Relaxed structures: TiSiC2

One point defect at a time was put into TiSiC2: C vacancy (site 7 of 8); Si vacancy (site 2 of 4); Si vacancy (site 3 of 4). The perfect cell has 48 atoms. Its lattice was held, and the atoms relaxed.

TiSiC2 (P1), relaxed in r2SCAN:
48
Lattice="-0.0004 -5.5296 -0.0004 -4.7886 -2.7652 0.0004 -1.5936 -0.9232 -21.192" pbc="T T T"
Si -4.788 -6.454 -21.1
Si -3.192 -3.689 -21.1
Si -1.596 -0.924 -21.1
C -4.788 -4.611 -20.532
C -1.596 -4.611 -20.533
C -3.192 -1.846 -20.532
Ti -3.191 -7.374 -18.447
Ti -4.787 -4.609 -18.447
Ti -1.594 -4.609 -18.447
C -4.787 -8.295 -17.678
C -3.19 -5.53 -17.678
C -1.594 -2.765 -17.678
Si -3.19 -5.53 -15.789
Si -4.786 -2.765 -15.789
Si -1.594 -2.765 -15.789
C -4.786 -6.452 -15.184
C -3.19 -3.687 -15.184
C -1.594 -0.922 -15.184
Si -4.786 -6.452 -13.279
Si -3.19 -3.687 -13.279
Si -1.594 -0.922 -13.279
C -4.786 -4.609 -12.686
C -1.594 -4.609 -12.687
C -3.19 -1.844 -12.686
Si -4.786 -4.609 -10.773
Si -1.594 -4.609 -10.773
Si -3.19 -1.844 -10.773
C -3.19 -5.531 -10.211
C -4.786 -2.766 -10.21
C -1.593 -2.766 -10.211
Ti -3.191 -5.531 -8.131
Ti -4.786 -2.766 -8.13
Ti -1.594 -2.766 -8.131
C -4.787 -4.609 -7.387
C -1.594 -4.609 -7.387
C -3.19 -1.844 -7.387
Ti -4.788 -4.609 -5.329
Ti -1.596 -4.609 -5.329
Ti -3.192 -1.844 -5.329
C -4.788 -6.452 -4.561
C -3.192 -3.687 -4.561
C -1.595 -0.922 -4.561
Ti -4.791 -6.453 -2.511
Ti -1.599 -6.452 -2.512
Ti -3.195 -3.688 -2.511
C -4.791 -8.296 -1.768
C -3.195 -5.531 -1.768
C -1.599 -2.766 -1.768

TiSiC2 (P1), relaxed in PBE:
48
Lattice="-0.0001 -5.5501 -0.0001 -4.8065 -2.7751 0.0001 -1.6014 -0.9255 -21.2887" pbc="T T T"
Si -4.807 -6.477 -21.197
Si -3.205 -3.702 -21.197
Si -1.603 -0.927 -21.197
C -4.807 -4.627 -20.628
C -1.603 -4.627 -20.629
C -3.205 -1.852 -20.628
Ti -4.805 -4.625 -18.534
Ti -1.601 -4.625 -18.534
Ti -3.203 -1.85 -18.534
C -3.203 -5.55 -17.759
C -4.805 -2.775 -17.759
C -1.601 -2.775 -17.759
Si -3.204 -5.55 -15.859
Si -4.806 -2.775 -15.859
Si -1.601 -2.775 -15.859
C -4.806 -6.475 -15.252
C -3.204 -3.7 -15.252
C -1.601 -0.925 -15.252
Si -4.806 -6.475 -13.336
Si -3.204 -3.7 -13.336
Si -1.602 -0.925 -13.336
C -4.806 -4.625 -12.741
C -1.602 -4.625 -12.741
C -3.204 -1.85 -12.741
Si -4.806 -4.625 -10.816
Si -1.602 -4.625 -10.816
Si -3.204 -1.85 -10.816
C -3.204 -5.55 -10.251
C -4.806 -2.775 -10.251
C -1.602 -2.775 -10.251
Ti -3.204 -5.55 -8.164
Ti -4.806 -2.775 -8.164
Ti -1.602 -2.775 -8.164
C -4.806 -4.625 -7.42
C -1.602 -4.625 -7.42
C -3.204 -1.85 -7.42
Ti -4.806 -4.625 -5.356
Ti -1.601 -4.625 -5.357
Ti -3.204 -1.85 -5.356
C -4.806 -6.475 -4.586
C -3.203 -3.7 -4.586
C -1.601 -0.925 -4.586
Ti -4.808 -6.476 -2.532
Ti -3.205 -3.701 -2.532
Ti -1.603 -0.926 -2.532
C -3.205 -5.551 -1.78
C -4.807 -2.776 -1.78
C -1.603 -2.776 -1.78

A neutral C vacancy (site 7 of 8) in TiSiC2 (P1), 48-atom cell, spin-polarized, relaxed in r2SCAN:
47
Lattice="-0.0004 -5.5296 -0.0004 -4.7886 -2.7652 0.0004 -1.5936 -0.9232 -21.192" pbc="T T T"
Si -4.787 -6.442 -21.12
Si -6.373 -3.694 -21.119
Si -3.2 -3.694 -21.12
C -1.595 -4.61 -20.567
C -3.19 -1.845 -20.567
C -4.787 -4.61 -20.52
Ti -3.191 -7.374 -18.462
Ti -1.594 -4.609 -18.462
Ti -4.787 -4.609 -18.437
C -4.787 -8.287 -17.68
C -3.183 -5.535 -17.68
C -1.601 -2.77 -17.68
Si -4.787 -8.294 -15.785
Si -3.189 -5.531 -15.785
Si -1.596 -2.767 -15.785
C -4.787 -6.452 -15.179
C -3.191 -3.688 -15.179
C -1.594 -0.923 -15.179
Si -4.787 -6.452 -13.267
Si -3.191 -3.688 -13.267
Si -1.594 -0.923 -13.267
C -4.787 -4.609 -12.673
C -1.595 -4.609 -12.674
C -3.19 -1.845 -12.673
Si -4.787 -4.61 -10.752
Si -1.594 -4.61 -10.753
Si -3.191 -1.844 -10.753
C -3.191 -5.531 -10.188
C -4.787 -2.766 -10.188
C -1.594 -2.766 -10.188
Ti -4.791 -8.294 -8.098
Ti -3.191 -5.535 -8.098
Ti -1.591 -2.764 -8.099
C -3.192 -7.371 -7.347
C -4.79 -4.611 -7.348
C -1.593 -4.611 -7.348
Ti -4.78 -4.604 -5.344
Ti -1.601 -4.606 -5.344
Ti -3.192 -1.849 -5.344
C -4.789 -6.451 -4.575
C -1.595 -0.923 -4.575
Ti -3.193 -3.687 -2.623
Ti -4.789 -6.451 -2.522
Ti -1.597 -0.922 -2.521
C -3.193 -5.478 -1.799
C -4.744 -2.791 -1.798
C -1.642 -2.791 -1.799

A neutral C vacancy (site 7 of 8) in TiSiC2 (P1), 48-atom cell, spin-polarized, relaxed in PBE:
47
Lattice="-0.0001 -5.5501 -0.0001 -4.8065 -2.7751 0.0001 -1.6014 -0.9255 -21.2887" pbc="T T T"
Si -4.805 -6.464 -21.218
Si -6.398 -3.705 -21.218
Si -3.212 -3.705 -21.218
C -1.601 -4.625 -20.665
C -3.203 -1.85 -20.665
C -4.805 -4.625 -20.618
Ti -4.805 -4.625 -18.524
Ti -1.601 -4.625 -18.55
Ti -3.203 -1.85 -18.55
C -4.805 -8.316 -17.762
C -3.196 -5.554 -17.762
C -1.608 -2.779 -17.761
Si -4.806 -8.324 -15.855
Si -3.203 -5.551 -15.855
Si -1.603 -2.776 -15.855
C -4.806 -6.475 -15.246
C -3.205 -3.701 -15.246
C -1.601 -0.926 -15.246
Si -4.806 -6.475 -13.323
Si -3.205 -3.701 -13.323
Si -1.602 -0.926 -13.323
C -4.806 -4.626 -12.726
C -1.602 -4.626 -12.727
C -3.204 -1.851 -12.727
Si -4.807 -4.626 -10.795
Si -1.602 -4.626 -10.795
Si -3.205 -1.851 -10.795
C -3.205 -5.551 -10.227
C -4.807 -2.776 -10.227
C -1.603 -2.776 -10.227
Ti -4.811 -8.325 -8.131
Ti -3.205 -5.557 -8.131
Ti -1.598 -2.774 -8.131
C -4.808 -4.628 -7.374
C -1.601 -4.628 -7.374
C -3.205 -1.851 -7.374
Ti -4.798 -4.621 -5.368
Ti -1.61 -4.622 -5.368
Ti -3.204 -1.86 -5.368
C -4.806 -6.476 -4.612
C -1.602 -0.926 -4.612
Ti -3.204 -3.699 -2.645
Ti -4.806 -6.474 -2.547
Ti -1.601 -6.474 -2.546
C -3.203 -5.498 -1.814
C -4.762 -2.799 -1.813
C -1.645 -2.799 -1.814

A neutral Si vacancy (site 2 of 4) in TiSiC2 (P1), 48-atom cell, spin-polarized, relaxed in r2SCAN:
47
Lattice="-0.0004 -5.5296 -0.0004 -4.7886 -2.7652 0.0004 -1.5936 -0.9232 -21.192" pbc="T T T"
Si -4.781 -6.45 -21.12
Si -1.59 -6.45 -21.121
Si -3.186 -3.685 -21.12
C -4.782 -4.607 -20.514
C -1.589 -4.606 -20.517
C -3.185 -1.842 -20.514
Ti -3.194 -7.375 -18.413
Ti -4.79 -4.611 -18.412
Ti -1.597 -4.61 -18.415
C -4.793 -8.296 -17.607
C -3.193 -5.532 -17.607
C -1.598 -2.77 -17.607
Si -4.795 -8.297 -15.712
Si -3.193 -5.532 -15.712
Si -1.599 -2.772 -15.712
C -4.782 -6.45 -15.078
C -3.205 -3.685 -15.078
C -1.599 -0.936 -15.078
Si -4.786 -6.452 -13.153
Si -3.203 -3.687 -13.153
Si -1.6 -0.934 -13.153
C -1.6 -4.613 -12.774
C -4.793 -4.613 -12.533
C -3.196 -1.848 -12.533
Si -4.794 -4.614 -10.615
Si -3.198 -1.849 -10.615
C -4.632 -6.363 -9.888
C -3.361 -3.599 -9.888
C -1.602 -1.116 -9.888
Ti -4.851 -8.265 -8.519
Ti -3.137 -5.5 -8.519
Ti -1.599 -2.838 -8.519
C -4.795 -4.616 -7.563
C -3.2 -1.849 -7.563
C -1.601 -4.614 -7.468
Ti -4.773 -4.6 -5.498
Ti -3.177 -1.835 -5.498
Ti -1.581 -4.6 -5.429
C -4.76 -6.435 -4.665
C -3.19 -3.67 -4.667
C -1.58 -0.928 -4.667
Ti -4.78 -6.446 -2.602
Ti -3.189 -3.681 -2.603
Ti -1.59 -0.92 -2.603
C -4.785 -8.291 -1.806
C -3.185 -5.525 -1.806
C -1.592 -2.762 -1.806

A neutral Si vacancy (site 2 of 4) in TiSiC2 (P1), 48-atom cell, spin-polarized, relaxed in PBE:
47
Lattice="-0.0001 -5.5501 -0.0001 -4.8065 -2.7751 0.0001 -1.6014 -0.9255 -21.2887" pbc="T T T"
Si -4.802 -6.473 -21.218
Si -1.599 -6.473 -21.218
Si -3.201 -3.698 -21.218
C -4.803 -4.623 -20.61
C -1.598 -4.623 -20.613
C -3.201 -1.848 -20.61
Ti -4.809 -4.627 -18.498
Ti -1.605 -4.627 -18.501
Ti -3.207 -1.852 -18.498
C -4.812 -8.326 -17.687
C -3.206 -5.551 -17.687
C -1.606 -2.78 -17.687
Si -4.816 -8.326 -15.781
Si -3.205 -5.551 -15.781
Si -1.607 -2.783 -15.781
C -4.801 -6.473 -15.145
C -3.219 -3.698 -15.144
C -1.607 -0.94 -15.144
Si -4.808 -6.477 -13.207
Si -3.214 -3.702 -13.206
Si -1.608 -0.934 -13.206
C -1.608 -4.629 -12.829
C -4.812 -4.629 -12.585
C -3.21 -1.854 -12.585
Si -4.815 -4.63 -10.656
Si -3.212 -1.856 -10.656
C -4.653 -6.387 -9.927
C -3.374 -3.613 -9.925
C -1.61 -1.117 -9.925
Ti -4.875 -8.293 -8.555
Ti -3.148 -5.518 -8.555
Ti -1.608 -2.852 -8.555
C -3.216 -7.405 -7.595
C -4.816 -4.634 -7.595
C -1.609 -4.63 -7.503
Ti -4.784 -4.614 -5.533
Ti -1.58 -4.614 -5.459
Ti -3.183 -1.838 -5.533
C -4.771 -6.456 -4.689
C -3.195 -3.68 -4.693
C -1.579 -0.929 -4.693
Ti -4.799 -6.47 -2.625
Ti -3.2 -3.695 -2.627
Ti -1.596 -0.923 -2.627
C -4.803 -8.322 -1.819
C -3.198 -5.546 -1.819
C -1.598 -2.772 -1.819
